Relaxed structures: In8P4As3Sb

One point defect at a time was put into In8P4As3Sb: In-on-As antisite (site 1 of 3); In vacancy (site 1 of 8); In interstitial. The perfect cell has 48 atoms. Its lattice was held, and the atoms relaxed.

In8P4As3Sb (P3m1), relaxed in r2SCAN+D3(BJ)-ATM:
{"group": "P3m1", "cell": {"a": 4.259, "c": 28.077}, "sites": [["As", "1b", "1/3", "2/3", 0.2188], ["As", "1b", "1/3", "2/3", 0.465], ["As", "1c", "2/3", "1/3", 0.5912], ["In", "1b", "1/3", "2/3", 0.1249], ["In", "1b", "1/3", "2/3", 0.3709], ["In", "1b", "1/3", "2/3", 0.6235], ["In", "1b", "1/3", "2/3", 0.8859], ["In", "1c", "2/3", "1/3", 0.0051], ["In", "1c", "2/3", "1/3", 0.2512], ["In", "1c", "2/3", "1/3", 0.4972], ["In", "1c", "2/3", "1/3", 0.7431], ["P", "1b", "1/3", "2/3", 0.7148], ["P", "1b", "1/3", "2/3", 0.9764], ["P", "1c", "2/3", "1/3", 0.0963], ["P", "1c", "2/3", "1/3", 0.3424], ["Sb", "1c", "2/3", "1/3", 0.8436]]}

A neutral In-on-As antisite (site 1 of 3) in In8P4As3Sb (P3m1), 48-atom cell, relaxed in r2SCAN:
{"group": "P31m", "cell": {"a": 7.405, "c": 28.195}, "sites": [["As", "1a", 0, 0, 0.5339], ["As", "2b", "1/3", "2/3", 0.5316], ["As", "2b", "1/3", "2/3", 0.7813], ["As", "3c", 0, 0.6671, 0.4076], ["In", "1a", 0, 0, 0.1138], ["In", "1a", 0, 0, 0.376], ["In", "1a", 0, 0, 0.6283], ["In", "1a", 0, 0, 0.7857], ["In", "1a", 0, 0, 0.881], ["In", "2b", "1/3", "2/3", 0.1165], ["In", "2b", "1/3", "2/3", 0.3762], ["In", "2b", "1/3", "2/3", 0.625], ["In", "2b", "1/3", "2/3", 0.8771], ["In", "3c", 0, 0.6593, 0.7445], ["In", "3c", 0, 0.6621, 0.9975], ["In", "3c", 0, 0.6671, 0.2577], ["In", "3c", 0, 0.6685, 0.5011], ["P", "1a", 0, 0, 0.0241], ["P", "1a", 0, 0, 0.2854], ["P", "2b", "1/3", "2/3", 0.0271], ["P", "2b", "1/3", "2/3", 0.2852], ["P", "3c", 0, 0.662, 0.9073], ["P", "3c", 0, 0.6622, 0.6538], ["Sb", "3c", 0, 0.6693, 0.1579]]}

A neutral In-on-As antisite (site 1 of 3) in In8P4As3Sb (P3m1), 48-atom cell, relaxed in PBEsol:
{"group": "P31m", "cell": {"a": 7.376, "c": 28.016}, "sites": [["As", "1a", 0, 0, 0.5342], ["As", "2b", "1/3", "2/3", 0.5317], ["As", "2b", "1/3", "2/3", 0.7813], ["As", "3c", 0, 0.6671, 0.4075], ["In", "1a", 0, 0, 0.1129], ["In", "1a", 0, 0, 0.3761], ["In", "1a", 0, 0, 0.6286], ["In", "1a", 0, 0, 0.7861], ["In", "1a", 0, 0, 0.8817], ["In", "2b", "1/3", "2/3", 0.1164], ["In", "2b", "1/3", "2/3", 0.3761], ["In", "2b", "1/3", "2/3", 0.6253], ["In", "2b", "1/3", "2/3", 0.877], ["In", "3c", 0, 0.6597, 0.7445], ["In", "3c", 0, 0.6616, 0.9974], ["In", "3c", 0, 0.6672, 0.258], ["In", "3c", 0, 0.6687, 0.5012], ["P", "1a", 0, 0, 0.0233], ["P", "1a", 0, 0, 0.2853], ["P", "2b", "1/3", "2/3", 0.0268], ["P", "2b", "1/3", "2/3", 0.285], ["P", "3c", 0, 0.662, 0.907], ["P", "3c", 0, 0.6623, 0.6539], ["Sb", "3c", 0, 0.6702, 0.158]]}

A neutral In-on-As antisite (site 1 of 3) in In8P4As3Sb (P3m1), 48-atom cell, relaxed in r2SCAN+D3(BJ)-ATM:
{"group": "P31m", "cell": {"a": 7.377, "c": 28.077}, "sites": [["As", "1a", 0, 0, 0.534], ["As", "2b", "1/3", "2/3", 0.5316], ["As", "2b", "1/3", "2/3", 0.7813], ["As", "3c", 0, 0.6671, 0.4076], ["In", "1a", 0, 0, 0.1136], ["In", "1a", 0, 0, 0.376], ["In", "1a", 0, 0, 0.6284], ["In", "1a", 0, 0, 0.7858], ["In", "1a", 0, 0, 0.8811], ["In", "2b", "1/3", "2/3", 0.1166], ["In", "2b", "1/3", "2/3", 0.3762], ["In", "2b", "1/3", "2/3", 0.625], ["In", "2b", "1/3", "2/3", 0.877], ["In", "3c", 0, 0.6596, 0.7445], ["In", "3c", 0, 0.662, 0.9975], ["In", "3c", 0, 0.6671, 0.2577], ["In", "3c", 0, 0.6687, 0.5011], ["P", "1a", 0, 0, 0.0239], ["P", "1a", 0, 0, 0.2853], ["P", "2b", "1/3", "2/3", 0.027], ["P", "2b", "1/3", "2/3", 0.2852], ["P", "3c", 0, 0.6619, 0.9072], ["P", "3c", 0, 0.6622, 0.6538], ["Sb", "3c", 0, 0.6695, 0.158]]}

A neutral In vacancy (site 1 of 8) in In8P4As3Sb (P3m1), 48-atom cell, relaxed in r2SCAN:
{"group": "P31m", "cell": {"a": 7.405, "c": 28.195}, "sites": [["As", "1a", 0, 0, 0.5356], ["As", "1a", 0, 0, 0.7974], ["As", "2b", "1/3", "2/3", 0.5375], ["As", "2b", "1/3", "2/3", 0.7809], ["As", "3c", 0, 0.6661, 0.4098], ["In", "1a", 0, 0, 0.1099], ["In", "1a", 0, 0, 0.3777], ["In", "1a", 0, 0, 0.6301], ["In", "2b", "1/3", "2/3", 0.1095], ["In", "2b", "1/3", "2/3", 0.3773], ["In", "2b", "1/3", "2/3", 0.6329], ["In", "2b", "1/3", "2/3", 0.8753], ["In", "3c", 0, 0.6651, 0.5046], ["In", "3c", 0, 0.6668, 0.2567], ["In", "3c", 0, 0.6675, 0.9885], ["In", "3c", 0, 0.6845, 0.7526], ["P", "1a", 0, 0, 0.0207], ["P", "1a", 0, 0, 0.2855], ["P", "2b", "1/3", "2/3", 0.0202], ["P", "2b", "1/3", "2/3", 0.2853], ["P", "3c", 0, 0.6698, 0.6602], ["P", "3c", 0, 0.6765, 0.8989], ["Sb", "3c", 0, 0.6664, 0.1553]]}

A neutral In vacancy (site 1 of 8) in In8P4As3Sb (P3m1), 48-atom cell, relaxed in PBEsol:
{"group": "P31m", "cell": {"a": 7.376, "c": 28.016}, "sites": [["As", "1a", 0, 0, 0.5358], ["As", "1a", 0, 0, 0.8049], ["As", "2b", "1/3", "2/3", 0.539], ["As", "2b", "1/3", "2/3", 0.781], ["As", "3c", 0, 0.6659, 0.4101], ["In", "1a", 0, 0, 0.109], ["In", "1a", 0, 0, 0.3777], ["In", "1a", 0, 0, 0.6304], ["In", "2b", "1/3", "2/3", 0.1075], ["In", "2b", "1/3", "2/3", 0.3772], ["In", "2b", "1/3", "2/3", 0.635], ["In", "2b", "1/3", "2/3", 0.8756], ["In", "3c", 0, 0.664, 0.5054], ["In", "3c", 0, 0.6667, 0.2563], ["In", "3c", 0, 0.6693, 0.9864], ["In", "3c", 0, 0.6907, 0.7545], ["P", "1a", 0, 0, 0.0196], ["P", "1a", 0, 0, 0.2851], ["P", "2b", "1/3", "2/3", 0.0178], ["P", "2b", "1/3", "2/3", 0.2849], ["P", "3c", 0, 0.6717, 0.6619], ["P", "3c", 0, 0.6841, 0.8963], ["Sb", "3c", 0, 0.6652, 0.1544]]}

A neutral In vacancy (site 1 of 8) in In8P4As3Sb (P3m1), 48-atom cell, relaxed in r2SCAN+D3(BJ)-ATM:
{"group": "P31m", "cell": {"a": 7.377, "c": 28.077}, "sites": [["As", "1a", 0, 0, 0.5356], ["As", "1a", 0, 0, 0.7992], ["As", "2b", "1/3", "2/3", 0.538], ["As", "2b", "1/3", "2/3", 0.7809], ["As", "3c", 0, 0.666, 0.4099], ["In", "1a", 0, 0, 0.1098], ["In", "1a", 0, 0, 0.3777], ["In", "1a", 0, 0, 0.6301], ["In", "2b", "1/3", "2/3", 0.109], ["In", "2b", "1/3", "2/3", 0.3773], ["In", "2b", "1/3", "2/3", 0.6335], ["In", "2b", "1/3", "2/3", 0.8753], ["In", "3c", 0, 0.6648, 0.5049], ["In", "3c", 0, 0.6667, 0.2567], ["In", "3c", 0, 0.6683, 0.9879], ["In", "3c", 0, 0.686, 0.7531], ["P", "1a", 0, 0, 0.0206], ["P", "1a", 0, 0, 0.2855], ["P", "2b", "1/3", "2/3", 0.0195], ["P", "2b", "1/3", "2/3", 0.2852], ["P", "3c", 0, 0.6704, 0.6606], ["P", "3c", 0, 0.6797, 0.8981], ["Sb", "3c", 0, 0.666, 0.1552]]}

A neutral In interstitial in In8P4As3Sb (P3m1), 48-atom cell, relaxed in r2SCAN:
{"group": "P31m", "cell": {"a": 7.405, "c": 28.195}, "sites": [["As", "3c", 0, 0.3348, 0.4112], ["As", "3c", 0, 0.6668, 0.78], ["As", "3c", 0, 0.6669, 0.5362], ["In", "1a", 0, 0, 0.2046], ["In", "3c", 0, 0.3334, 0.7483], ["In", "3c", 0, 0.3337, 0.5052], ["In", "3c", 0, 0.3337, 0.9919], ["In", "3c", 0, 0.3541, 0.2616], ["In", "3c", 0, 0.6667, 0.6302], ["In", "3c", 0, 0.667, 0.8734], ["In", "3c", 0, 0.6686, 0.38], ["In", "3c", 0, 0.6862, 0.1098], ["P", "3c", 0, 0.3334, 0.6575], ["P", "3c", 0, 0.3339, 0.9013], ["P", "3c", 0, 0.6683, 0.0202], ["P", "3c", 0, 0.6797, 0.2884], ["Sb", "3c", 0, 0.3557, 0.1556]]}

A neutral In interstitial in In8P4As3Sb (P3m1), 48-atom cell, relaxed in PBEsol:
{"group": "P31m", "cell": {"a": 7.376, "c": 28.016}, "sites": [["As", "3c", 0, 0.3359, 0.4107], ["As", "3c", 0, 0.6668, 0.7801], ["As", "3c", 0, 0.6671, 0.5361], ["In", "1a", 0, 0, 0.205], ["In", "3c", 0, 0.3333, 0.9922], ["In", "3c", 0, 0.3335, 0.7483], ["In", "3c", 0, 0.3339, 0.5049], ["In", "3c", 0, 0.3588, 0.2614], ["In", "3c", 0, 0.6668, 0.6303], ["In", "3c", 0, 0.6671, 0.8739], ["In", "3c", 0, 0.67, 0.3795], ["In", "3c", 0, 0.6925, 0.1101], ["P", "3c", 0, 0.3334, 0.6574], ["P", "3c", 0, 0.334, 0.9015], ["P", "3c", 0, 0.6681, 0.0203], ["P", "3c", 0, 0.6854, 0.2878], ["Sb", "3c", 0, 0.3601, 0.1561]]}

A neutral In interstitial in In8P4As3Sb (P3m1), 48-atom cell, relaxed in r2SCAN+D3(BJ)-ATM:
{"group": "P31m", "cell": {"a": 7.377, "c": 28.077}, "sites": [["As", "3c", 0, 0.3349, 0.4111], ["As", "3c", 0, 0.6668, 0.78], ["As", "3c", 0, 0.667, 0.5362], ["In", "1a", 0, 0, 0.2048], ["In", "3c", 0, 0.3334, 0.7482], ["In", "3c", 0, 0.3336, 0.992], ["In", "3c", 0, 0.3337, 0.5051], ["In", "3c", 0, 0.3555, 0.2616], ["In", "3c", 0, 0.6667, 0.6302], ["In", "3c", 0, 0.667, 0.8735], ["In", "3c", 0, 0.6688, 0.3799], ["In", "3c", 0, 0.6873, 0.1098], ["P", "3c", 0, 0.3334, 0.6574], ["P", "3c", 0, 0.3339, 0.9013], ["P", "3c", 0, 0.6682, 0.0202], ["P", "3c", 0, 0.6811, 0.2883], ["Sb", "3c", 0, 0.3566, 0.1558]]}
